Relaxed structures: Cd8SeTe7

One point defect at a time was put into Cd8SeTe7: Cd vacancy (site 1 of 4); Se-on-Te antisite (site 1 of 3); Li interstitial. The perfect cell has 32 atoms. Its lattice was held, and the atoms relaxed.

A neutral Cd vacancy (site 1 of 4) in Cd8SeTe7 (Fmm2), 32-atom cell, relaxed in r2SCAN:
31
Lattice="-9.1988 0 0 0 -9.199 -6.501 0 -9.199 6.501" pbc="T T T"
Te -2.324 -11.465 -4.885
Te -2.324 -6.933 -4.885
Cd -6.791 -9.199 -3.176
Cd -2.404 -9.199 -3.163
Te -9.174 -13.858 -1.608
Te -4.613 -13.755 -1.616
Te -9.191 -9.199 -1.618
Se -4.598 -9.199 -1.607
Te -4.613 -4.643 -1.616
Te -9.174 -4.54 -1.608
Cd -0.03 -16.32 -0.097
Cd -4.618 -16.183 -0.085
Cd -4.618 -2.215 -0.085
Cd -0.03 -2.078 -0.097
Cd -9.091 -11.523 0.048
Cd -4.659 -11.384 0.004
Cd -4.659 -7.014 0.004
Cd -9.091 -6.875 0.048
Te -6.916 -16.107 1.613
Te -2.28 -11.439 1.627
Te -2.28 -6.959 1.627
Te -6.916 -2.291 1.613
Te -6.862 -11.248 1.751
Te -6.862 -7.15 1.751
Cd -2.294 -13.782 3.221
Cd -6.891 -13.694 3.153
Cd -6.891 -4.704 3.153
Cd -2.294 -4.616 3.221
Cd -2.206 -9.199 3.48
Te -4.756 -9.199 4.691
Se -9.133 -9.199 4.808

A neutral Cd vacancy (site 1 of 4) in Cd8SeTe7 (Fmm2), 32-atom cell, relaxed in PBEsol:
31
Lattice="-9.1052 0 0 0 -9.1046 -6.4347 0 -9.1046 6.4347" pbc="T T T"
Te -2.302 -11.346 -4.844
Te -2.302 -6.863 -4.844
Cd -6.723 -9.105 -3.151
Cd -2.377 -9.105 -3.132
Te -9.075 -13.71 -1.589
Te -4.569 -13.613 -1.596
Te -9.095 -9.105 -1.598
Se -4.551 -9.105 -1.588
Te -4.569 -4.596 -1.596
Te -9.075 -4.499 -1.589
Cd -0.029 -16.154 -0.102
Cd -4.572 -16.03 -0.097
Cd -4.572 -2.179 -0.097
Cd -0.029 -2.055 -0.102
Cd -4.622 -11.268 0.016
Cd -4.622 -6.941 0.016
Cd -8.982 -11.402 0.06
Cd -8.982 -6.807 0.06
Te -6.845 -15.934 1.592
Te -2.254 -11.322 1.612
Te -2.254 -6.887 1.612
Te -6.845 -2.275 1.592
Te -6.789 -11.079 1.771
Te -6.789 -7.13 1.771
Cd -6.82 -13.539 3.113
Cd -6.82 -4.67 3.113
Cd -2.271 -13.645 3.193
Cd -2.271 -4.564 3.193
Cd -2.196 -9.105 3.45
Te -4.748 -9.105 4.6
Se -9.02 -9.105 4.731

A neutral Se-on-Te antisite (site 1 of 3) in Cd8SeTe7 (Fmm2), 32-atom cell, relaxed in r2SCAN:
32
Lattice="-9.1988 0 0 0 -9.199 -6.501 0 -9.199 6.501" pbc="T T T"
Te -6.903 -11.463 -4.864
Te -2.295 -11.463 -4.868
Te -2.294 -6.972 -4.875
Te -6.905 -6.906 -4.869
Cd -2.298 -13.777 -3.233
Cd -6.803 -9.18 -3.16
Cd -2.403 -9.221 -3.125
Te -4.619 -4.646 -1.663
Te -9.179 -4.514 -1.664
Te -9.184 -13.846 -1.579
Te -4.616 -13.724 -1.584
Te -9.186 -9.213 -1.591
Se -4.618 -9.217 -1.583
Cd -9.188 -16.26 -0.063
Cd -4.606 -7.006 -0.059
Cd 0 -2.166 -0.051
Cd -4.607 -16.101 -0.021
Cd -4.695 -11.372 0.038
Cd -9.193 -6.843 -0.027
Cd -4.599 -2.331 -0.013
Cd -9.104 -11.519 0.074
Se -6.896 -11.459 1.618
Te -2.304 -11.462 1.613
Te -6.898 -6.959 1.628
Te -2.303 -6.899 1.628
Cd -6.897 -13.683 3.13
Cd -2.299 -13.808 3.202
Cd -6.99 -9.305 3.241
Cd -6.901 -4.616 3.233
Cd -2.201 -9.194 3.315
Se -9.177 -9.22 4.835
Te -4.616 -9.221 4.836

A neutral Se-on-Te antisite (site 1 of 3) in Cd8SeTe7 (Fmm2), 32-atom cell, relaxed in PBEsol:
32
Lattice="-9.1052 0 0 0 -9.1046 -6.4347 0 -9.1046 6.4347" pbc="T T T"
Te -6.833 -11.345 -4.815
Te -2.272 -11.345 -4.818
Te -2.27 -6.9 -4.825
Te -6.835 -6.834 -4.82
Cd -2.274 -13.636 -3.201
Cd -6.735 -9.085 -3.129
Cd -2.378 -9.126 -3.095
Te -9.091 -13.704 -1.563
Te -4.568 -13.585 -1.569
Te -9.094 -9.118 -1.576
Se -4.571 -9.122 -1.568
Te -4.572 -4.598 -1.645
Te -9.086 -4.469 -1.646
Cd -9.095 -16.091 -0.061
Cd -4.559 -6.932 -0.057
Cd -4.559 -15.936 -0.021
Cd -4.645 -11.259 0.036
Cd -9.1 -6.773 -0.026
Cd -4.551 -2.307 -0.013
Cd 0 -2.146 -0.049
Cd -9.012 -11.401 0.072
Se -6.826 -11.342 1.601
Te -2.28 -11.346 1.596
Te -6.828 -6.886 1.611
Te -2.28 -6.829 1.611
Cd -6.827 -13.543 3.1
Cd -2.276 -13.666 3.171
Cd -6.917 -9.208 3.209
Cd -6.831 -4.569 3.2
Cd -2.179 -9.1 3.28
Se -9.083 -9.125 4.787
Te -4.568 -9.126 4.788

A neutral Li interstitial in Cd8SeTe7 (Fmm2), 32-atom cell, relaxed in r2SCAN:
33
Lattice="-9.1988 0 0 0 -9.199 -6.501 0 -9.199 6.501" pbc="T T T"
Te -6.829 -7.01 -4.872
Te -2.237 -7.01 -4.872
Cd -6.799 -9.356 -3.167
Cd -2.266 -9.356 -3.167
Li -4.533 -7.086 -3.189
Se -4.533 -9.197 -1.666
Te -9.132 -13.889 -1.609
Te -4.533 -13.766 -1.623
Te -9.132 -9.27 -1.603
Te -4.533 -4.743 -1.617
Te -9.132 -4.632 -1.642
Cd -9.132 -16.282 -0.116
Cd -4.533 -16.124 -0.083
Cd -4.533 -11.399 -0.052
Cd -9.132 -2.266 -0.077
Cd -9.132 -11.582 0.019
Cd -9.132 -6.936 -0.008
Cd -4.533 -2.344 0.007
Cd -4.533 -7.105 0.072
Te -6.819 -11.505 1.622
Te -2.246 -11.505 1.622
Te -6.85 -2.373 1.596
Te -2.216 -2.373 1.596
Te -6.855 -7 1.658
Te -2.21 -7 1.658
Cd -6.853 -13.822 3.207
Cd -2.212 -13.822 3.207
Cd -6.834 -4.67 3.241
Cd -2.231 -4.67 3.241
Cd -6.948 -9.266 3.352
Cd -2.118 -9.266 3.352
Se -9.132 -9.28 4.896
Te -4.533 -9.266 4.853

A neutral Li interstitial in Cd8SeTe7 (Fmm2), 32-atom cell, relaxed in PBEsol:
33
Lattice="-9.1052 0 0 0 -9.1046 -6.4347 0 -9.1046 6.4347" pbc="T T T"
Te -6.774 -6.94 -4.829
Te -2.199 -6.94 -4.829
Li -4.487 -7.013 -3.159
Cd -6.726 -9.248 -3.133
Cd -2.247 -9.248 -3.133
Te -9.039 -13.738 -1.605
Te -4.487 -13.63 -1.605
Te -9.039 -9.175 -1.584
Se -4.487 -9.122 -1.637
Te -4.487 -4.681 -1.586
Te -9.039 -4.583 -1.624
Cd -9.039 -16.11 -0.136
Cd -4.487 -15.956 -0.063
Cd -9.039 -2.243 -0.073
Cd -9.039 -11.465 0.02
Cd -4.487 -11.299 -0.037
Cd -9.039 -6.864 -0.009
Cd -4.487 -2.305 0.013
Cd -4.487 -7.032 0.055
Te -6.752 -11.396 1.611
Te -2.221 -11.396 1.611
Te -6.782 -6.927 1.635
Te -2.191 -6.927 1.635
Te -6.781 -2.341 1.584
Te -2.192 -2.341 1.584
Cd -6.776 -13.694 3.18
Cd -2.197 -13.694 3.18
Cd -6.76 -4.621 3.203
Cd -2.213 -4.621 3.203
Cd -6.871 -9.17 3.311
Cd -2.102 -9.17 3.311
Se -9.039 -9.19 4.836
Te -4.487 -9.16 4.803
